Relaxed structures: SiO2

A uniaxial stress strained SiO2 along [110]. Positive strain is tensile. The atoms and the rest of the lattice relaxed, so that the only stress is the imposed one.

SiO2 (P41212), -1% uniaxial strain along [110], relaxed in PBEsol (VASP):
{"group": "C222_1", "cell": {"a": 7.065, "b": 7.137, "c": 7.025}, "sites": [["O", "8c", 0.0676, 0.3291, 0.5716], ["O", "8c", 0.1717, 0.0686, 0.8215], ["Si", "4a", 0.2006, 0.5, 0.5], ["Si", "4b", 0, 0.2016, 0.75]]}

SiO2 (P41212), +1% uniaxial strain along [110], relaxed in PBEsol (VASP):
{"group": "C222_1", "cell": {"a": 7.136, "b": 7.208, "c": 7.048}, "sites": [["O", "8c", 0.0727, 0.1674, 0.9248], ["O", "8c", 0.1681, 0.4263, 0.6749], ["Si", "4a", 0.2048, 0, 0], ["Si", "4b", 0, 0.2943, 0.75]]}

SiO2 (P41212), +2% uniaxial strain along [110], relaxed in PBEsol (VASP):
{"group": "C222_1", "cell": {"a": 7.142, "b": 7.279, "c": 7.067}, "sites": [["O", "8c", 0.0754, 0.1649, 0.9224], ["O", "8c", 0.1662, 0.4229, 0.6726], ["Si", "4a", 0.207, 0, 0], ["Si", "4b", 0, 0.2914, 0.75]]}

SiO2 (P41212), +2% uniaxial strain along [110], other dimensions held, relaxed in PBEsol (VASP):
{"group": "C222_1", "cell": {"a": 7.136, "b": 7.279, "c": 7.036}, "sites": [["O", "8c", 0.0743, 0.1655, 0.9235], ["O", "8c", 0.167, 0.4239, 0.6737], ["Si", "4a", 0.206, 0, 0], ["Si", "4b", 0, 0.2924, 0.75]]}
